Computed properties of Ga3PAsSb (Cmc21)

The starting structure is that of GaAs (P6_3mc), with 1/3 of the As replaced by P and 1/3 of the As replaced by Sb in one ordered arrangement.

The geometry is from HSE06 (our DFT code, 420 eV cutoff) under symmetry constraints. Single-point runs followed with r2SCAN+SOC (our DFT code). Values from r2SCAN (our DFT code) follow a separate relaxation.

Computing times, on virtual CPUs of a shared AMD EPYC server
Method | k-points | One run
HSE06 (our DFT code) | 7×4×3 | 1.8 min on 4 CPUs
HSE06 (VASP) | 4×3×2 | not given
r2SCAN (our DFT code) | 7×4×3 | 2.1 min on 1 CPU
GLLB-SC (GPAW) | 7×4×3 | not given
TASK (VASP) | 7×4×3 | not given
r2SCAN+SOC (our DFT code) | 7×4×3 | 2.9 min on 4 CPUs
One run is the wall time to compute the 12-atom cell from scratch, at fixed geometry with those k-points, plus any analysis of its bands, orbitals and charges, which differs between methods. Semilocal runs correct the energies, forces and stresses of HSE06 (VASP) for a coarse k-mesh, and a single run's time leaves them out.

The formation energy's elemental references include orthorhombic P.

The crystal is orthorhombic (Cmc21). Its primitive cell in extended XYZ format, in Å:
12
Lattice="-4.0589 0 0 0 0 6.6892 2.0295 10.551 0" pbc="T T T"
P 0 8.107 5.846
P -2.029 2.443 2.501
Ga 0 8.069 3.47
Ga 0 5.89 0.001
Ga -2.029 4.661 3.346
Ga -2.029 2.482 0.126
Ga 0 1.362 3.22
Ga -2.029 9.189 6.565
As 0 5.806 2.505
As -2.029 4.745 5.849
Sb 0 1.181 5.842
Sb -2.029 9.37 2.497

Property | HSE06 | r2SCAN | r2SCAN+SOC
Band gap (eV) | 1.03 | 0.71 | 0.62
Formation energy (eV/atom) | −0.366 | −0.359 | n/a
Volume per atom (Å³) | 23.87 | 23.73 | n/a
Harmonic-mean electron mass (m_e) | n/a | 0.101 | 0.096

In HSE06 the gap is direct. WC in the program GPAW disagrees on the band gap, giving 0.23 eV. PBEsol in our DFT code disagrees on the band gap, giving 0.29 eV.

At 0 K, PBEsol in our DFT code finds no imaginary vibration at the zone centre.